Computed properties of BeZn3S2Te2 (Amm2)

This crystal was derived from MgZn3S2Se2 (Amm2; itself made from ZnS by substitution) by replacing Mg by Be, then replacing Se by Te.

How was it computed?
Structure relaxed by r2SCAN in our DFT code. Also run on that structure: the hybrid HSE06 (VASP). Relaxed separately: PBEsol (our DFT code).

Computing times, on virtual CPUs of a shared AMD EPYC server
Method | k-points | One run
r2SCAN (our DFT code) | 7×4×4 | 53 s on 1 CPU
PBEsol (our DFT code) | 7×4×4 | 29 s on 1 CPU
HSE06 (VASP) | 4×2×2 | not given
RS-DDH (VASP) | 4×2×2 | not given
One run is the wall time to compute the 8-atom cell from scratch, at fixed geometry with those k-points, plus any analysis of its bands, orbitals and charges, which differs between methods. One run of RS-DDH (VASP) leaves out the run for its permittivity.

Spin-orbit coupling is left out of the properties listed below, though the crystal holds Te. The formation energy's elemental references include the S8 molecule.

Where are the atoms?
The crystal is orthorhombic (Amm2). Its primitive cell in extended XYZ format, in Å:
8
Lattice="4.0121 0 0 0 3.9814 5.6128 0 -3.9814 5.6128" pbc="T T T"
Be 0 0 5.783
S 0 -1.86 6.949
S 0 1.86 6.949
Zn 0 0 0.206
Zn 2.006 1.986 8.231
Zn 2.006 -1.986 8.231
Te 2.006 0 4.312
Te 2.006 0 9.853

Be has 2 S at 2.20 and 2 Te at 2.49 Å; Zn has 2 S at 2.38 to 2.40 and 2 Te at 2.55 to 2.62 Å.

What is known of its stability?
At 0 K, r2SCAN finds no imaginary vibration at the zone centre.

What does the calculation predict?
Band gap (eV): r2SCAN gives 1.54, HSE06 gives 2.01, PBEsol gives 1.05
Formation energy (eV/atom): r2SCAN gives −0.701, PBEsol gives −0.553
Volume per atom (Å³): r2SCAN gives 22.41, PBEsol gives 21.91
Mean static permittivity: r2SCAN gives 9.7
Bulk modulus (GPa): PBEsol gives 64
Harmonic-mean electron mass (m_e): r2SCAN gives 0.229, PBEsol gives 0.192

In r2SCAN the gap is direct; the valence edge is mainly Te p.